Relaxed structures: HgTe

The amount of Co in HgTe was varied, by putting it in place of one Hg atom in cells of 24 and 12 atoms. In each cell the atoms and the lattice relaxed.

HgTe (P3221), relaxed in HSE06:
{"group": "P3_221", "cell": {"a": 4.706, "c": 10.34}, "sites": [["Hg", "3a", 0, 0.3096, "1/3"], ["Te", "3b", 0, 0.4946, "5/6"]]}

Co substituting for Hg in HgTe (P3221), 8.33% Co, spin-polarized, relaxed in PBEsol:
24
Lattice="9.0394 0 0 -4.5197 7.629 -0.0836 0 -0.1074 10.1116" pbc="T T T"
Hg -0.798 6.226 -0.063
Hg 6.025 2.528 -0.02
Te 4.249 3.824 1.567
Te 2.035 -0.018 1.685
Te 6.561 -0.018 1.685
Te -0.27 3.769 1.72
Hg 3.721 1.367 3.349
Hg 1.506 5.065 3.307
Hg 5.892 5.164 3.345
Hg 8.321 1.169 3.421
Te 5.763 2.068 5.033
Te 3.439 5.843 5.035
Te -1.194 5.988 5.125
Te 1.24 1.785 5.226
Co 2.013 -0.072 6.741
Hg 6.034 -0.072 6.741
Hg 3.938 3.724 6.747
Hg -0.581 3.761 6.651
Te -3.28 5.701 8.172
Te 3.326 1.498 8.273
Te 7.959 1.643 8.363
Te 1.244 5.418 8.365
Hg 3.801 6.317 9.978
Hg 1.372 2.321 10.054

Co substituting for Hg in HgTe (P3221), 8.33% Co, spin-polarized, relaxed in r2SCAN:
24
Lattice="9.5698 0 0 -4.7849 7.7708 -0.1872 0 -0.244 10.364" pbc="T T T"
Hg -0.732 6.508 -0.139
Hg 6.524 2.751 -0.026
Te 4.69 3.857 1.607
Te 2.313 -0.041 1.727
Te 7.16 -0.041 1.727
Te -0.095 3.833 1.66
Hg 1.739 4.938 3.294
Hg 4.053 1.181 3.406
Hg 6.278 5.114 3.424
Hg -0.657 0.993 3.514
Te 3.537 5.773 5.113
Te 5.973 1.921 5.167
Te -1.371 5.929 5.179
Te 1.162 1.743 5.35
Hg 4.006 3.662 6.815
Hg -0.779 3.784 6.817
Co 2.001 -0.163 6.909
Hg 6.267 -0.163 6.909
Te -3.623 5.703 8.281
Te 3.414 1.516 8.452
Te 8.321 1.672 8.519
Te 1.188 5.525 8.465
Hg 4.127 6.452 10.118
Hg 1.493 2.331 10.207

Co substituting for Hg in HgTe (P3221), 8.33% Co, spin-polarized, relaxed in HSE06:
24
Lattice="9.6844 0 0 -4.8422 7.791 -0.2038 0 -0.2666 10.3335" pbc="T T T"
Hg -0.761 6.531 -0.16
Hg 6.623 2.739 -0.002
Te 4.782 3.841 1.616
Te -0.06 3.861 1.625
Te 2.354 -0.044 1.722
Te 7.279 -0.044 1.722
Hg 1.781 4.963 3.243
Hg 4.082 1.171 3.401
Hg 6.351 5.109 3.416
Hg -0.671 1.009 3.495
Te 3.558 5.764 5.086
Te -1.408 5.891 5.149
Te 6.003 1.891 5.156
Te 1.141 1.779 5.309
Hg 4.117 3.663 6.783
Hg -0.725 3.773 6.791
Co 1.982 -0.178 6.889
Hg 6.387 -0.178 6.889
Te 5.983 5.657 8.265
Te 3.434 1.544 8.425
Te 1.16 5.545 8.419
Te 8.4 1.672 8.488
Hg 4.172 6.426 10.079
Hg 1.509 2.327 10.158

Co substituting for Hg in HgTe (P3221), 16.7% Co, relaxed in PBEsol:
12
Lattice="4.1201 0 0 -2.0601 3.5521 -0.2076 0 -1.0553 22.167" pbc="T T T"
Te 1.888 0.499 1.754
Hg -0.172 1.761 3.328
Te -0.17 1.946 6.101
Co 3.95 -0.352 7.389
Te 1.89 0.903 8.469
Hg 1.888 1.087 11.243
Te -0.172 2.349 12.816
Hg -0.173 0.108 14.842
Te 1.888 1.409 16.53
Hg 1.887 -0.879 18.473
Te -0.172 0.385 20.208
Hg 1.887 1.686 21.895

Co substituting for Hg in HgTe (P3221), 16.7% Co, relaxed in r2SCAN:
12
Lattice="4.2084 0 0 -2.1042 3.5989 -0.1918 0 -0.9591 22.3633" pbc="T T T"
Te 1.93 0.539 1.814
Hg -0.175 1.751 3.358
Te -0.176 2.014 6.136
Co 4.032 -0.32 7.454
Te 1.928 0.946 8.581
Hg 1.93 1.209 11.359
Te -0.174 2.421 12.903
Hg -0.176 0.23 14.984
Te 1.929 1.577 16.671
Hg 1.929 -0.799 18.636
Te -0.176 0.423 20.409
Hg 1.928 1.77 22.096
